Relaxed structures: Mg3ZnS4

Biaxial strain was applied to Mg3ZnS4 in the (001) plane. Positive strain is tensile. The atoms and the rest of the lattice relaxed, so that the only stress is the imposed one.

Mg3ZnS4 (Pm-3m), -0.75% biaxial strain in the (001) plane, relaxed in PBEsol (Quantum ESPRESSO):
{"group": "P4/mmm", "cell": {"a": 5.101, "c": 5.162}, "sites": [["Mg", "1c", 0.5, 0.5, 0], ["Mg", "2e", 0, 0.5, 0.5], ["S", "1b", 0, 0, 0.5], ["S", "1d", 0.5, 0.5, 0.5], ["S", "2f", 0, 0.5, 0], ["Zn", "1a", 0, 0, 0]]}

Mg3ZnS4 (Pm-3m), -1.5% biaxial strain in the (001) plane, relaxed in PBEsol (Quantum ESPRESSO):
{"group": "P4/mmm", "cell": {"a": 5.062, "c": 5.186}, "sites": [["Mg", "1c", 0.5, 0.5, 0], ["Mg", "2e", 0, 0.5, 0.5], ["S", "1b", 0, 0, 0.5], ["S", "1d", 0.5, 0.5, 0.5], ["S", "2f", 0, 0.5, 0], ["Zn", "1a", 0, 0, 0]]}

Mg3ZnS4 (Pm-3m), -2.25% biaxial strain in the (001) plane, relaxed in PBEsol (Quantum ESPRESSO):
{"group": "P4/mmm", "cell": {"a": 5.024, "c": 5.211}, "sites": [["Mg", "1c", 0.5, 0.5, 0], ["Mg", "2e", 0, 0.5, 0.5], ["S", "1b", 0, 0, 0.5], ["S", "1d", 0.5, 0.5, 0.5], ["S", "2f", 0, 0.5, 0], ["Zn", "1a", 0, 0, 0]]}

Mg3ZnS4 (Pm-3m), -2.25% biaxial strain in the (001) plane, other dimensions held, relaxed in PBEsol (Quantum ESPRESSO):
{"group": "P4/mmm", "cell": {"a": 5.024, "c": 5.139}, "sites": [["Mg", "1c", 0.5, 0.5, 0], ["Mg", "2e", 0, 0.5, 0.5], ["S", "1b", 0, 0, 0.5], ["S", "1d", 0.5, 0.5, 0.5], ["S", "2f", 0, 0.5, 0], ["Zn", "1a", 0, 0, 0]]}
